Relaxed structures: PtS

In PtS, a fraction x of the S atoms was replaced by Se. Every composition used one cell of 8 atoms with 4 of these sites, and the atoms and the lattice relaxed.

PtS (Fm-3m), relaxed in BEEF-vdW (VASP):
{"group": "Fm-3m", "cell": {"a": 5.082}, "sites": [["Pt", "4a", 0, 0, 0], ["S", "4b", 0, 0, 0.5]]}

PtS (Fm-3m), relaxed in LAK (VASP):
{"group": "Fm-3m", "cell": {"a": 5.093}, "sites": [["Pt", "4a", 0, 0, 0], ["S", "4b", 0, 0, 0.5]]}

Pt4SeS3 (Pm-3m), unstable to distortion according to a learned potential, relaxed in PBEsol (VASP):
{"group": "Pm-3m", "cell": {"a": 5.04}, "sites": [["Pt", "1a", 0, 0, 0], ["Pt", "3c", 0, 0.5, 0.5], ["S", "3d", 0, 0, 0.5], ["Se", "1b", 0.5, 0.5, 0.5]]}

Pt4SeS3 (Pm-3m), unstable to distortion according to a learned potential, relaxed in BEEF-vdW (VASP):
{"group": "Pm-3m", "cell": {"a": 5.154}, "sites": [["Pt", "1a", 0, 0, 0], ["Pt", "3c", 0, 0.5, 0.5], ["S", "3d", 0, 0, 0.5], ["Se", "1b", 0.5, 0.5, 0.5]]}

Pt2SeS (P4/mmm), relaxed in r2SCAN (VASP):
{"group": "P4/mmm", "cell": {"a": 3.637, "c": 5.141}, "sites": [["Pt", "1a", 0, 0, 0], ["Pt", "1d", 0.5, 0.5, 0.5], ["S", "1b", 0, 0, 0.5], ["Se", "1c", 0.5, 0.5, 0]]}

Pt2SeS (P4/mmm), relaxed in PBEsol (VASP):
{"group": "P4/mmm", "cell": {"a": 3.608, "c": 5.099}, "sites": [["Pt", "1a", 0, 0, 0], ["Pt", "1d", 0.5, 0.5, 0.5], ["S", "1b", 0, 0, 0.5], ["Se", "1c", 0.5, 0.5, 0]]}

Pt2SeS (P4/mmm), relaxed in BEEF-vdW (VASP):
{"group": "P4/mmm", "cell": {"a": 3.692, "c": 5.217}, "sites": [["Pt", "1a", 0, 0, 0], ["Pt", "1d", 0.5, 0.5, 0.5], ["S", "1b", 0, 0, 0.5], ["Se", "1c", 0.5, 0.5, 0]]}

Pt2SeS (P4/mmm), relaxed in LAK (VASP):
{"group": "P4/mmm", "cell": {"a": 3.694, "c": 5.22}, "sites": [["Pt", "1a", 0, 0, 0], ["Pt", "1d", 0.5, 0.5, 0.5], ["S", "1b", 0, 0, 0.5], ["Se", "1c", 0.5, 0.5, 0]]}

Pt4Se3S (Pm-3m), unstable to distortion according to a learned potential, relaxed in PBEsol (VASP):
{"group": "Pm-3m", "cell": {"a": 5.158}, "sites": [["Pt", "1b", 0.5, 0.5, 0.5], ["Pt", "3d", 0, 0, 0.5], ["S", "1a", 0, 0, 0], ["Se", "3c", 0, 0.5, 0.5]]}

Pt4Se3S (Pm-3m), unstable to distortion according to a learned potential, relaxed in BEEF-vdW (VASP):
{"group": "Pm-3m", "cell": {"a": 5.28}, "sites": [["Pt", "1b", 0.5, 0.5, 0.5], ["Pt", "3d", 0, 0, 0.5], ["S", "1a", 0, 0, 0], ["Se", "3c", 0, 0.5, 0.5]]}

PtSe (Fm-3m), relaxed in r2SCAN (VASP):
{"group": "Fm-3m", "cell": {"a": 5.25}, "sites": [["Pt", "4a", 0, 0, 0], ["Se", "4b", 0, 0, 0.5]]}

PtSe (Fm-3m), relaxed in BEEF-vdW (VASP):
{"group": "Fm-3m", "cell": {"a": 5.335}, "sites": [["Pt", "4a", 0, 0, 0], ["Se", "4b", 0, 0, 0.5]]}

PtSe (Fm-3m), relaxed in LAK (VASP):
{"group": "Fm-3m", "cell": {"a": 5.332}, "sites": [["Pt", "4a", 0, 0, 0], ["Se", "4b", 0, 0, 0.5]]}
